Relaxed structures: CoPd

Films of CoPd with (11-20) faces were cut to different thicknesses. Each has the bulk's composition, and bare surfaces. Indices refer to the conventional cell of the ordered crystal (R-3m). On the cubic axes of the simpler crystal in which Co and Pd aren't told apart, (11-20) is of the type {110}. The in-plane lattice was held at the bulk's, and all atoms relaxed.

The (11-20) surface of CoPd (R-3m), 5.3 Å film, spin-polarized, relaxed in PBEsol (Quantum ESPRESSO):
8
Lattice="4.501 -0.003 0 -1.5488 4.3075 0 0 0 16.9533" pbc="T T F"
Pd 2.25 -0.002 6.449
Co -0.774 2.154 6.829
Co 0 0 7.783
Pd 1.476 2.152 7.767
Pd 2.25 -0.002 9.186
Co -0.774 2.154 9.17
Co 0 0 10.125
Pd 1.476 2.152 10.504

The (11-20) surface of CoPd (R-3m), 6.6 Å film, spin-polarized, relaxed in PBEsol (Quantum ESPRESSO):
10
Lattice="4.501 -0.003 0 -1.5488 4.3075 0 0 0 18.2711" pbc="T T F"
Pd 2.25 -0.002 6.461
Co -0.774 2.154 6.809
Pd 1.476 2.152 7.741
Co 0 0 7.851
Pd 2.25 -0.002 9.136
Co -0.774 2.154 9.136
Co 0 0 10.42
Pd 1.476 2.152 10.53
Co -0.774 2.154 11.462
Pd 2.25 -0.002 11.81

The (11-20) surface of CoPd (R-3m), 7.9 Å film, spin-polarized, relaxed in PBEsol (Quantum ESPRESSO):
12
Lattice="4.501 -0.003 0 -1.5488 4.3075 0 0 0 19.5889" pbc="T T F"
Pd 2.25 -0.002 6.427
Co -0.774 2.154 6.844
Co 0 0 7.826
Pd 1.476 2.152 7.752
Pd 2.25 -0.002 9.101
Co -0.774 2.154 9.2
Co 0 0 10.389
Pd 1.476 2.152 10.487
Pd 2.25 -0.002 11.837
Co -0.774 2.154 11.763
Co 0 0 12.745
Pd 1.476 2.152 13.162

The (11-20) surface of CoPd (R-3m), 9.2 Å film, spin-polarized, relaxed in PBEsol (Quantum ESPRESSO):
14
Lattice="4.501 -0.003 0 -1.5488 4.3075 0 0 0 20.9067" pbc="T T F"
Pd 2.25 -0.002 6.448
Co -0.774 2.154 6.842
Pd 1.476 2.152 7.734
Co 0 0 7.857
Pd 2.25 -0.002 9.116
Co -0.774 2.154 9.172
Co 0 0 10.453
Pd 1.476 2.152 10.453
Co -0.774 2.154 11.734
Pd 2.25 -0.002 11.791
Co 0 0 13.05
Pd 1.476 2.152 13.173
Co -0.774 2.154 14.065
Pd 2.25 -0.002 14.459
